Computed properties of In2VAsO8 (I-4)

In2VAsO8 was modelled from YVO4 (I41/a) by replacing 50% of the V by As in an ordered pattern, then replacing Y by In.

We optimised the atoms and lattice with plane-wave r2SCAN in VASP, keeping the symmetry. We then ran the hybrid HSE06 (VASP) on the result. For comparison we relaxed it with PBEsol (VASP) and the machine-learned potential CHGNet 0.3.0.

Computing times, on virtual CPUs of a shared Intel Xeon server
Method | k-points | One run
r2SCAN (VASP) | 5×5×5 | 3.6 min on 1 CPU
PBEsol (VASP) | 5×5×5 | 98 s on 1 CPU
TASK (VASP) | 5×5×5 | 3.2 min on 1 CPU
HSE06 (VASP) | 3×3×3 | 2.7 min on 12 CPUs
HSE06+BSE (VASP) | 5×5×5 | 11 min on 16 CPUs
CHGNet 0.3.0 | n/a | under 1 s on 1 CPU
One run is the wall time to compute the 12-atom cell from scratch, at fixed geometry with those k-points, plus any analysis of its bands, orbitals and charges, which differs between methods. The time of a method with +BSE in its name includes its semilocal bands and screening, but not the run whose gap it borrows.

Optical values are for the mean permittivity over polarisations, from direct transitions, broadened by 0.1 eV or more, and lack excitons, local fields and phonons. They have a k-mesh of their own (8×8×8), which can leave them a few per cent off. For HSE06 they come from the transitions of r2SCAN, all moved by the difference between the direct gaps, which can jump by a few tenths of an eV where that gap changes its k-point or its bands. The onset of absorption is not the band gap. In tests on known crystals, it was typically 23% too low in PBEsol and 8% too low in r2SCAN, but 9% too high with the hybrid HSE06. In tests on transparent crystals, the index at 589 nm was typically 11% too high in PBEsol and 6% too high in r2SCAN, and 3 or 4% off with the hybrid HSE06.

data_In2VAsO8
_symmetry_space_group_name_H-M 'I-4'
_symmetry_Int_Tables_number 82
_cell_length_a 4.883
_cell_length_b 4.883
_cell_length_c 11.026
_cell_angle_alpha 90
_cell_angle_beta 90
_cell_angle_gamma 90
loop_
_atom_site_label
_atom_site_fract_x
_atom_site_fract_y
_atom_site_fract_z
O1 0.2629 0.1601 0.4209
O2 0.1655 0.2506 0.1694
As1 0 0.5 0.25
V1 0 0 0.5
In1 0.5 0 0.25
In2 0 0 0

V has 4 O at 1.74 Å; In has 8 O at 2.20 to 2.37 Å; As has 4 O at 1.71 Å.

Property | Method and value
Band gap (eV) | r2SCAN gives 2.71, HSE06 gives 3.90, PBEsol gives 2.31
Formation energy (eV/atom) | r2SCAN gives −1.940, PBEsol gives −1.770
Volume per atom (Å³) | r2SCAN gives 10.95, PBEsol gives 10.91, CHGNet 0.3.0 gives 11.41
Onset of strong absorption (10 per μm), in eV | r2SCAN gives 3.43, HSE06 gives 4.56, PBEsol gives 2.95
Reflectance at 589 nm (%) | r2SCAN gives 16.2, HSE06 gives 13.3, PBEsol gives 19.9
Refractive index at 589 nm | r2SCAN gives 2.35, HSE06 gives 2.15, PBEsol gives 2.61

In r2SCAN the valence edge is mainly O p; the conduction edge is mainly V d. Excitons were added by the Bethe-Salpeter equation (HSE06+BSE, in VASP), on r2SCAN bands moved rigidly to the gap of HSE06. In tests, such excitons' binding energies lay 10 to 90% above those of published calculations. The ions are held still. In a polar crystal their screening weakens the real binding, at times severalfold if it is well under 1 eV. The equation's k-mesh and limited bands can put its refractive index 5% off, or 10% near the absorption edge. HSE06's gap is often 1 to 3 eV too narrow in a wide-gap crystal, and about 1 eV in a thin film, which puts the excitons too low by as much, and an index up to 15% too high. In HSE06+BSE, the lowest direct exciton's binding energy is 1.08 eV and the mean refractive index at 589 nm is 2.22. The binding energy counts from the smallest direct gap, and that exciton is dark or weak.

At 0 K, CHGNet 0.3.0 finds no imaginary vibration in a supercell of 48 atoms.